Tetragonal TaNbCl8 from first principles

This crystal was modelled from TaTe4 (P4/mcc) by replacing 50% of the Ta by Nb in an ordered pattern, then replacing Te by Cl.

Method
Structure relaxed by PBEsol in the program GPAW. Relaxed separately: the machine-learned potential PET-OMat-S.

Computing times, on virtual CPUs of a shared server
Method | k-points | One run
PBEsol (GPAW) | 6×6×6 | 5.7 min on 2 CPUs
r2SCAN (VASP) | 6×6×6 | not given
PET-OMat-S | n/a | under 1 s on 1 CPU
One run is the wall time to compute the 10-atom cell from scratch, at fixed geometry with those k-points, plus any analysis of its bands, orbitals and charges, which differs between methods.

The cell's proportions changed by 29% as it relaxed. Relaxed with PBEsol (VASP) in place of PBEsol (GPAW), this cell has proportions that differ by 3%, so its geometry is uncertain.

Structure
The crystal is tetragonal (P422). Its primitive cell in POSCAR format:
TaNbCl8
1.0
7.0321 0 0
0 7.0321 0
0 0 5.7163
Cl Nb Ta
8 1 1
Direct
0.2712 0.1153 0.9986
0.7288 0.8847 0.9986
0.1153 0.2712 0.5014
0.7288 0.1153 0.5014
0.2712 0.8847 0.5014
0.8847 0.7288 0.5014
0.8847 0.2712 0.9986
0.1153 0.7288 0.9986
0 0 0.25
0 0 0.75

Properties
Method | Band gap (eV) | Formation energy (eV/atom) | Volume per atom (Å³)
PBEsol | 0.03 | −1.354 | 28.27
PET-OMat-S | n/a | −1.461 | 32.69

In VASP, PBEsol gives a volume per atom of 30.08 Å³.

Stability
At 0 K, PET-OMat-S finds it unstable, with imaginary vibration at the zone centre (down to 125i cm⁻¹).